Trigonal TaWNi3Cu from first principles

This crystal was modelled from TaWCo3Cu (R3m; itself made from TaCo2 by substitution) by replacing Co by Ni.

The geometry is from LDA (VASP, 500 eV cutoff) under symmetry constraints. Single-point runs followed with r2SCAN (VASP). Values from the machine-learned potential MACE-MPA-0 follow a separate relaxation.

Computing times, on virtual CPUs of a shared server
Method | k-points | One run
LDA (VASP) | 10×10×10 | 3.6 min on 1 CPU
r2SCAN (VASP) | 10×10×10 | 4.9 min on 4 CPUs
MACE-MPA-0 | n/a | under 1 s on 1 CPU
One run is the wall time to compute the 6-atom cell from scratch, at fixed geometry with those k-points, plus any analysis of its bands, orbitals and charges, which differs between methods.

The density of states is a broadened average over interpolated bands, and can be 20% or more from the value at the Fermi level itself. The properties listed below are for a state with no moment on Ni.

Property | Method and value
Formation energy (eV/atom) | LDA gives −0.063, MACE-MPA-0 gives −0.032
Volume per atom (Å³) | LDA gives 12.04, MACE-MPA-0 gives 12.69
Bulk modulus (GPa) | MACE-MPA-0 gives 250
Density of states at E_F (states/eV per atom) | LDA gives 1.21, r2SCAN gives 1.11

It has no band gap in LDA, and the states at the Fermi level are mainly Ni d and W d.

At 0 K, MACE-MPA-0 finds no imaginary vibration in a supercell of 48 atoms.

The crystal is trigonal (R3m). Its primitive cell in JSON:
{"lattice_angstrom": [[2.347, -1.355, 3.7865], [0.0, 2.7101, 3.7865], [-2.347, -1.355, 3.7865]], "species": ["Ni", "Ni", "Ni", "Cu", "Ta", "W"], "fractional": [[0.877, 0.3744, 0.3744], [0.3744, 0.877, 0.3744], [0.3744, 0.3744, 0.877], [0.3752, 0.3752, 0.3752], [0.7507, 0.7507, 0.7507], [0.9982, 0.9982, 0.9982]]}